Relaxed structures: GaAl

Films of GaAl with (100) faces were cut to different thicknesses. Each has the bulk's composition, and bare surfaces. Indices refer to the conventional cell of the ordered crystal (Aem2). The in-plane lattice was held at the bulk's, and all atoms relaxed.

GaAl (Aem2), relaxed in PBE (GPAW):
{"group": "Aem2", "cell": {"a": 4.593, "b": 4.499, "c": 7.865}, "sites": [["Al", "4c", 0.323, 0.25, 0.9062], ["Ga", "4c", 0.1772, 0.25, 0.5938]]}

GaAl (Aem2), relaxed in LDA (SIESTA):
{"group": "Aem2", "cell": {"a": 4.475, "b": 4.387, "c": 7.686}, "sites": [["Al", "4c", 0.3195, 0.25, 0.9063], ["Ga", "4c", 0.1772, 0.25, 0.5937]]}

The (100) surface of GaAl (Aem2), 4.6 Å film, relaxed in PBE (GPAW):
4
Lattice="4.4994 0 0 -2.2497 3.9327 0 0 0 15.9352" pbc="T T F"
Ga 1.125 3.225 6.64
Al 1.125 0.708 6.969
Al 3.375 0.708 8.967
Ga -1.125 3.225 9.296

The (100) surface of GaAl (Aem2), 4.6 Å film, relaxed in LDA (SIESTA):
4
Lattice="4.3875 0 0 -2.1937 3.8437 0 0 0 15.9352" pbc="T T F"
Ga 1.097 3.155 6.709
Al 1.097 0.689 6.939
Al 3.291 0.689 8.996
Ga -1.097 3.155 9.226

The (100) surface of GaAl (Aem2), 9.1 Å film, relaxed in PBE (GPAW):
8
Lattice="4.4994 0 0 -2.2497 3.9327 0 0 0 20.5055" pbc="T T F"
Ga 1.125 3.678 6.707
Al 1.125 1.231 7.638
Ga -1.125 2.721 8.69
Al 3.375 0.236 9.464
Al 1.125 0.236 11.041
Ga 1.125 2.721 11.816
Al 3.375 1.231 12.867
Ga -1.125 3.678 13.799

The (100) surface of GaAl (Aem2), 9.1 Å film, relaxed in LDA (SIESTA):
8
Lattice="4.3875 0 0 -2.1937 3.8437 0 0 0 20.5055" pbc="T T F"
Ga 1.097 3.448 6.908
Al 1.097 0.99 7.136
Ga -1.097 2.821 8.793
Al 3.291 0.429 9.436
Al 1.097 0.429 11.07
Ga 1.097 2.821 11.713
Al 3.291 0.99 13.369
Ga -1.097 3.448 13.598

The (100) surface of GaAl (Aem2), 13.7 Å film, relaxed in PBE (GPAW):
12
Lattice="4.4994 0 0 -2.2497 3.9327 0 0 0 25.0758" pbc="T T F"
Ga 1.125 3.673 6.71
Al 1.125 1.208 7.546
Ga -1.125 2.806 8.758
Al 3.375 0.323 9.399
Al 1.125 0.683 10.98
Ga 1.125 3.105 11.788
Ga -1.125 3.105 13.288
Al 3.375 0.683 14.095
Al 1.125 0.323 15.677
Ga 1.125 2.806 16.318
Al 3.375 1.208 17.53
Ga -1.125 3.673 18.366

The (100) surface of GaAl (Aem2), 13.7 Å film, relaxed in LDA (SIESTA):
12
Lattice="4.3875 0 0 -2.1937 3.8437 0 0 0 25.0758" pbc="T T F"
Ga 1.097 3.443 6.966
Al 1.097 0.975 7.103
Ga -1.097 2.907 8.883
Al 3.291 0.505 9.46
Al 1.097 0.658 11.098
Ga 1.097 3.043 11.76
Ga -1.097 3.043 13.316
Al 3.291 0.658 13.978
Al 1.097 0.505 15.616
Ga 1.097 2.907 16.193
Al 3.291 0.975 17.973
Ga -1.097 3.443 18.109

The (100) surface of GaAl (Aem2), 18.3 Å film, relaxed in PBE (GPAW):
16
Lattice="4.4994 0 0 -2.2497 3.9327 0 0 0 29.6462" pbc="T T F"
Ga 1.125 3.668 6.717
Al 1.125 1.173 7.339
Ga -1.125 2.873 8.742
Al 3.375 0.408 9.394
Al 1.125 0.64 11.005
Ga 1.125 3.074 11.766
Ga -1.125 3.177 13.355
Al 3.375 0.719 14.004
Al 1.125 0.719 15.642
Ga 1.125 3.177 16.291
Ga -1.125 3.074 17.88
Al 3.375 0.64 18.641
Al 1.125 0.408 20.253
Ga 1.125 2.873 20.905
Al 3.375 1.173 22.307
Ga -1.125 3.668 22.929

The (100) surface of GaAl (Aem2), 18.3 Å film, relaxed in LDA (SIESTA):
16
Lattice="4.3875 0 0 -2.1937 3.8437 0 0 0 29.6462" pbc="T T F"
Ga 1.097 3.474 7.016
Al 1.097 1.012 7.189
Ga -1.097 2.906 8.917
Al 3.291 0.504 9.521
Al 1.097 0.65 11.143
Ga 1.097 3.035 11.823
Ga -1.097 3.098 13.392
Al 3.291 0.696 14.009
Al 1.097 0.696 15.637
Ga 1.097 3.098 16.254
Ga -1.097 3.035 17.824
Al 3.291 0.65 18.504
Al 1.097 0.504 20.126
Ga 1.097 2.906 20.729
Al 3.291 1.012 22.457
Ga -1.097 3.474 22.63
